Relaxed structures: InGaN2

A uniaxial stress strained InGaN2 along [010]. Positive strain is tensile. Indices refer to the conventional cell of the ordered crystal (Cm). The atoms and the rest of the lattice relaxed, so that the only stress is the imposed one.

InGaN2 (Cm), relaxed in PBEsol (VASP):
{"group": "Cm", "cell": {"a": 22.643, "b": 3.349, "c": 5.833, "beta": 104.89}, "sites": [["Ga", "2a", 0.0047, 0, 0.6696], ["Ga", "2a", 0.1241, 0, 0.4642], ["Ga", "2a", 0.1246, 0.5, 0.9501], ["Ga", "2a", 0.246, 0, 0.9107], ["In", "2a", 0.0061, 0.5, 0.1725], ["In", "2a", 0.2443, 0.5, 0.411], ["In", "2a", 0.3734, 0.5, 0.2094], ["In", "2a", 0.3767, 0, 0.7101], ["N", "2a", 0.035, 0.5, 0.8468], ["N", "2a", 0.0366, 0, 0.394], ["N", "2a", 0.1461, 0.5, 0.3105], ["N", "2a", 0.1554, 0, 0.8218], ["N", "2a", 0.2741, 0.5, 0.089], ["N", "2a", 0.2781, 0, 0.6313], ["N", "2a", 0.4093, 0, 0.0784], ["N", "2a", 0.4153, 0.5, 0.5805]]}

InGaN2 (Cm), -0.5% uniaxial strain along [010], relaxed in PBEsol (VASP):
{"group": "Cm", "cell": {"a": 22.665, "b": 3.332, "c": 5.843, "beta": 104.9}, "sites": [["Ga", "2a", 0.0047, 0, 0.6694], ["Ga", "2a", 0.1241, 0, 0.4641], ["Ga", "2a", 0.1246, 0.5, 0.9501], ["Ga", "2a", 0.246, 0, 0.9106], ["In", "2a", 0.0061, 0.5, 0.1721], ["In", "2a", 0.2442, 0.5, 0.4106], ["In", "2a", 0.3733, 0.5, 0.2098], ["In", "2a", 0.3766, 0, 0.7104], ["N", "2a", 0.035, 0.5, 0.8475], ["N", "2a", 0.0367, 0, 0.3948], ["N", "2a", 0.1461, 0.5, 0.3099], ["N", "2a", 0.1555, 0, 0.8213], ["N", "2a", 0.2742, 0.5, 0.0897], ["N", "2a", 0.2782, 0, 0.632], ["N", "2a", 0.4093, 0, 0.0777], ["N", "2a", 0.4154, 0.5, 0.5799]]}

InGaN2 (Cm), -1% uniaxial strain along [010], relaxed in PBEsol (VASP):
{"group": "Cm", "cell": {"a": 22.687, "b": 3.316, "c": 5.853, "beta": 104.91}, "sites": [["Ga", "2a", 0.0047, 0, 0.6693], ["Ga", "2a", 0.124, 0, 0.4641], ["Ga", "2a", 0.1246, 0.5, 0.95], ["Ga", "2a", 0.246, 0, 0.9104], ["In", "2a", 0.006, 0.5, 0.1717], ["In", "2a", 0.2441, 0.5, 0.4102], ["In", "2a", 0.3733, 0.5, 0.2102], ["In", "2a", 0.3765, 0, 0.7106], ["N", "2a", 0.0351, 0.5, 0.8482], ["N", "2a", 0.0368, 0, 0.3955], ["N", "2a", 0.1461, 0.5, 0.3094], ["N", "2a", 0.1555, 0, 0.8208], ["N", "2a", 0.2743, 0.5, 0.0904], ["N", "2a", 0.2782, 0, 0.6327], ["N", "2a", 0.4094, 0, 0.077], ["N", "2a", 0.4154, 0.5, 0.5793]]}

InGaN2 (Cm), -1.5% uniaxial strain along [010], relaxed in PBEsol (VASP):
{"group": "Cm", "cell": {"a": 22.71, "b": 3.299, "c": 5.863, "beta": 104.92}, "sites": [["Ga", "2a", 0.0047, 0, 0.6691], ["Ga", "2a", 0.124, 0, 0.4641], ["Ga", "2a", 0.1246, 0.5, 0.95], ["Ga", "2a", 0.2459, 0, 0.9102], ["In", "2a", 0.0059, 0.5, 0.1712], ["In", "2a", 0.244, 0.5, 0.4097], ["In", "2a", 0.3732, 0.5, 0.2107], ["In", "2a", 0.3764, 0, 0.7109], ["N", "2a", 0.0352, 0.5, 0.8489], ["N", "2a", 0.0368, 0, 0.3963], ["N", "2a", 0.1462, 0.5, 0.3089], ["N", "2a", 0.1556, 0, 0.8203], ["N", "2a", 0.2743, 0.5, 0.0911], ["N", "2a", 0.2782, 0, 0.6334], ["N", "2a", 0.4095, 0, 0.0764], ["N", "2a", 0.4155, 0.5, 0.5787]]}

InGaN2 (Cm), -1.5% uniaxial strain along [010], other dimensions held, relaxed in PBEsol (VASP):
{"group": "Cm", "cell": {"a": 22.643, "b": 3.299, "c": 5.833, "beta": 104.89}, "sites": [["Ga", "2a", 0.0047, 0, 0.6694], ["Ga", "2a", 0.124, 0, 0.4642], ["Ga", "2a", 0.1246, 0.5, 0.95], ["Ga", "2a", 0.2459, 0, 0.9103], ["In", "2a", 0.0059, 0.5, 0.1714], ["In", "2a", 0.244, 0.5, 0.4098], ["In", "2a", 0.3731, 0.5, 0.2105], ["In", "2a", 0.3764, 0, 0.7105], ["N", "2a", 0.0352, 0.5, 0.8484], ["N", "2a", 0.0369, 0, 0.3959], ["N", "2a", 0.1461, 0.5, 0.3091], ["N", "2a", 0.1556, 0, 0.8207], ["N", "2a", 0.2743, 0.5, 0.0905], ["N", "2a", 0.2782, 0, 0.6329], ["N", "2a", 0.4095, 0, 0.077], ["N", "2a", 0.4156, 0.5, 0.5793]]}
